Relaxed structures: AuCuSn2

Films of AuCuSn2 with (11-20) faces were cut to different thicknesses. Each has the bulk's composition, and bare surfaces. The in-plane lattice was held at the bulk's, and all atoms relaxed.

The (11-20) surface of AuCuSn2 (P-3m1), 4.2 Å film, relaxed in PBEsol (GPAW):
8
Lattice="5.2503 0 0 0 7.3195 0 0 0 15.1159" pbc="T T F"
Sn 3.747 1.338 6.42
Sn 1.504 5.982 6.42
Cu 2.625 3.66 6.733
Au 0 3.66 6.797
Au 0 0 8.319
Cu 2.625 0 8.383
Sn 1.504 2.322 8.696
Sn 3.747 4.998 8.696

The (11-20) surface of AuCuSn2 (P-3m1), 6.3 Å film, relaxed in PBEsol (GPAW):
12
Lattice="5.2503 0 0 0 7.3195 0 0 0 17.2318" pbc="T T F"
Sn 3.803 1.217 6.502
Sn 1.448 6.103 6.502
Au 0 3.66 6.669
Cu 2.625 3.66 6.657
Au 0 0 8.616
Cu 2.625 0 8.616
Sn 1.453 2.328 8.616
Sn 3.797 4.991 8.616
Au 0 3.66 10.563
Cu 2.625 3.66 10.574
Sn 3.803 1.217 10.73
Sn 1.448 6.103 10.73
